Relaxed structures: BaAg2SiSe4

The amount of Cd in BaAg2SiSe4 was varied, by putting it in place of one Ag atom in cells of 32 and 16 atoms. In each cell the atoms and the lattice relaxed.

BaAg2SiSe4 (I-42m), relaxed in r2SCAN+SOC (our DFT code):
{"group": "I-42m", "cell": {"a": 7.094, "c": 8.358}, "sites": [["Ag", "4d", 0, 0.5, 0.25], ["Ba", "2a", 0, 0, 0], ["Se", "8i", 0.1876, 0.1876, 0.3465], ["Si", "2b", 0, 0, 0.5]]}

BaAg2SiSe4 (I-42m), relaxed in LDA (SIESTA):
{"group": "I-42m", "cell": {"a": 6.97, "c": 8.046}, "sites": [["Ag", "4d", 0, 0.5, 0.25], ["Ba", "2a", 0, 0, 0], ["Se", "8i", 0.1921, 0.1921, 0.3423], ["Si", "2b", 0, 0, 0.5]]}

Cd substituting for Ag in BaAg2SiSe4 (I-42m), 12.5% Cd, relaxed in r2SCAN (our DFT code):
{"group": "I-4", "cell": {"a": 10.121, "c": 16.622}, "sites": [["Ag", "2a", 0, 0, 0], ["Ag", "2c", 0, 0.5, 0.25], ["Ag", "2d", 0, 0.5, 0.75], ["Ag", "4e", 0, 0, 0.2572], ["Ag", "4f", 0, 0.5, 0.0026], ["Ba", "8g", 0.2458, 0.7539, 0.8745], ["Cd", "2b", 0, 0, 0.5], ["Se", "8g", 0.0625, 0.7491, 0.7002], ["Se", "8g", 0.0638, 0.2488, 0.9526], ["Se", "8g", 0.0638, 0.7517, 0.2055], ["Se", "8g", 0.0639, 0.2558, 0.4508], ["Si", "8g", 0.2474, 0.7523, 0.126]]}

Cd substituting for Ag in BaAg2SiSe4 (I-42m), 12.5% Cd, relaxed in PBEsol (our DFT code):
{"group": "I-4", "cell": {"a": 9.986, "c": 16.375}, "sites": [["Ag", "2a", 0, 0, 0], ["Ag", "2c", 0, 0.5, 0.25], ["Ag", "2d", 0, 0.5, 0.75], ["Ag", "4e", 0, 0, 0.2572], ["Ag", "4f", 0, 0.5, 0], ["Ba", "8g", 0.2458, 0.7539, 0.8745], ["Cd", "2b", 0, 0, 0.5], ["Se", "8g", 0.0595, 0.7491, 0.7013], ["Se", "8g", 0.0609, 0.2563, 0.452], ["Se", "8g", 0.0611, 0.7516, 0.207], ["Se", "8g", 0.0612, 0.2489, 0.954], ["Si", "8g", 0.2474, 0.7521, 0.1261]]}

Cd substituting for Ag in BaAg2SiSe4 (I-42m), 12.5% Cd, relaxed in r2SCAN+SOC (our DFT code):
{"group": "I-4", "cell": {"a": 10.119, "c": 16.623}, "sites": [["Ag", "2a", 0, 0, 0], ["Ag", "2c", 0, 0.5, 0.25], ["Ag", "2d", 0, 0.5, 0.75], ["Ag", "4e", 0, 0, 0.257], ["Ag", "4f", 0, 0.5, 0.0028], ["Ba", "8g", 0.2458, 0.7539, 0.8745], ["Cd", "2b", 0, 0, 0.5], ["Se", "8g", 0.0625, 0.749, 0.7002], ["Se", "8g", 0.0637, 0.2488, 0.9527], ["Se", "8g", 0.0638, 0.7517, 0.2055], ["Se", "8g", 0.0638, 0.2559, 0.451], ["Si", "8g", 0.2474, 0.7523, 0.126]]}

Cd substituting for Ag in BaAg2SiSe4 (I-42m), 12.5% Cd, relaxed in LDA (SIESTA):
{"group": "I-4", "cell": {"a": 9.94, "c": 15.984}, "sites": [["Ag", "2a", 0, 0, 0], ["Ag", "2c", 0, 0.5, 0.25], ["Ag", "2d", 0, 0.5, 0.75], ["Ag", "4e", 0, 0, 0.2586], ["Ag", "4f", 0, 0.5, 0.5026], ["Ba", "8g", 0.2463, 0.7528, 0.8747], ["Cd", "2b", 0, 0, 0.5], ["Se", "8g", 0.0581, 0.7489, 0.7019], ["Se", "8g", 0.0581, 0.7518, 0.2079], ["Se", "8g", 0.059, 0.2565, 0.4528], ["Se", "8g", 0.0591, 0.2488, 0.9548], ["Si", "8g", 0.2465, 0.7521, 0.1261]]}

Cd substituting for Ag in BaAg2SiSe4 (I-42m), 25% Cd, relaxed in r2SCAN (our DFT code):
{"group": "P-4", "cell": {"a": 7.223, "c": 8.245}, "sites": [["Ag", "1a", 0, 0, 0], ["Ag", "1c", 0.5, 0.5, 0], ["Ag", "1d", 0.5, 0.5, 0.5], ["Ba", "2g", 0, 0.5, 0.2487], ["Cd", "1b", 0, 0, 0.5], ["Se", "4h", 0.1854, 0.6871, 0.9074], ["Se", "4h", 0.1902, 0.3204, 0.5958], ["Si", "2g", 0, 0.5, 0.7533]]}

Cd substituting for Ag in BaAg2SiSe4 (I-42m), 25% Cd, relaxed in PBEsol (our DFT code):
{"group": "P-4", "cell": {"a": 7.122, "c": 8.118}, "sites": [["Ag", "1a", 0, 0, 0], ["Ag", "1c", 0.5, 0.5, 0], ["Ag", "1d", 0.5, 0.5, 0.5], ["Ba", "2g", 0, 0.5, 0.2484], ["Cd", "1b", 0, 0, 0.5], ["Se", "4h", 0.1888, 0.6901, 0.9096], ["Se", "4h", 0.1934, 0.3174, 0.593], ["Si", "2g", 0, 0.5, 0.7531]]}

Cd substituting for Ag in BaAg2SiSe4 (I-42m), 25% Cd, relaxed in r2SCAN+SOC (our DFT code):
{"group": "P-4", "cell": {"a": 7.221, "c": 8.246}, "sites": [["Ag", "1a", 0, 0, 0], ["Ag", "1c", 0.5, 0.5, 0], ["Ag", "1d", 0.5, 0.5, 0.5], ["Ba", "2g", 0, 0.5, 0.2487], ["Cd", "1b", 0, 0, 0.5], ["Se", "4h", 0.1854, 0.6871, 0.9074], ["Se", "4h", 0.1902, 0.3204, 0.5958], ["Si", "2g", 0, 0.5, 0.7533]]}

Cd substituting for Ag in BaAg2SiSe4 (I-42m), 25% Cd, relaxed in HSE06 (our DFT code):
{"group": "P-4", "cell": {"a": 7.232, "c": 8.29}, "sites": [["Ag", "1a", 0, 0, 0], ["Ag", "1c", 0.5, 0.5, 0], ["Ag", "1d", 0.5, 0.5, 0.5], ["Ba", "2g", 0, 0.5, 0.2485], ["Cd", "1b", 0, 0, 0.5], ["Se", "4h", 0.1841, 0.6859, 0.9073], ["Se", "4h", 0.1886, 0.321, 0.5958], ["Si", "2g", 0, 0.5, 0.7532]]}

Cd substituting for Ag in BaAg2SiSe4 (I-42m), 25% Cd, relaxed in LDA (SIESTA):
{"group": "P-4", "cell": {"a": 7.089, "c": 7.911}, "sites": [["Ag", "1a", 0, 0, 0], ["Ag", "1c", 0.5, 0.5, 0], ["Ag", "1d", 0.5, 0.5, 0.5], ["Ba", "2g", 0, 0.5, 0.2488], ["Cd", "1b", 0, 0, 0.5], ["Se", "4h", 0.1912, 0.6925, 0.911], ["Se", "4h", 0.1955, 0.315, 0.5914], ["Si", "2g", 0, 0.5, 0.7531]]}
